InAl4N5 (I-4)

The starting structure is that of AlN (F-43m), with 1/5 of the Al replaced by In in one ordered arrangement.

VASP relaxed the cell in r2SCAN, with PBE PAW potentials (N, Al, In_d), a 520 eV cutoff, Gaussian smearing of 0.02 eV. That geometry also served for the hybrid HSE06 (VASP).

Computing times, on virtual CPUs of a shared Intel Xeon server
Method | k-points | One run
r2SCAN (VASP) | 7×7×7 | not given
TPSS (VASP) | 7×7×7 | not given
TASK (GPAW) | 7×7×7 | 3.9 min on 2 CPUs
r2SCAN0 (VASP) | 4×4×4 | not given
HSE06 (VASP) | 4×4×4 | not given
One run is the wall time to compute the 10-atom cell from scratch, at fixed geometry with those k-points, plus any analysis of its bands, orbitals and charges, which differs between methods.

The thermal expansion is from quasi-harmonic theory to first order, for the perfect crystal. Against 74 measured crystals, r2SCAN's mean coefficient was typically 10% off, and one time in ten 30% or more. PBEsol's was no worse, at 9% and 21%. The phonons were computed in supercells, with k-meshes of their own. The learned potential's expansion is only a rough guide: typically 10% off PBEsol's, and at times a third or more.

The crystal is tetragonal (I-4). Its primitive cell in fractional coordinates:
a, b, c = 5.488, 5.488, 5.488 Å; α, β, γ = 99.68°, 99.68°, 131.59°
N 0.6087 0.9385 0.1059
N 0.0615 0.1674 0.6702
N 0.4972 0.3913 0.3298
N 0.8326 0.5028 0.8941
N 0.25 0.75 0.5
Al 0.1931 0.5963 0.793
Al 0.5999 0.8069 0.4032
Al 0.4037 0.1967 0.5968
Al 0.8033 0.4001 0.207
In 0 0 0

At 0 K, r2SCAN finds no imaginary vibration at the zone centre.

Property | r2SCAN | HSE06
Band gap (eV) | 3.40 | 4.13
Formation energy (eV/atom) | −1.336 | n/a
Volume per atom (Å³) | 11.28 | n/a
Mean linear thermal expansion coefficient at 300 K (10⁻⁶/K) | 3.18 | n/a

In r2SCAN the gap is direct; the valence edge is mainly N p. r2SCAN0 typically makes a semiconductor's gap 0.7 eV too wide. The hybrid r2SCAN0 in the program VASP disagrees on the band gap, giving 5.20 eV.

A sample of this composition has been made, with a cell that fits P63mc (Sakalauskas, 2012).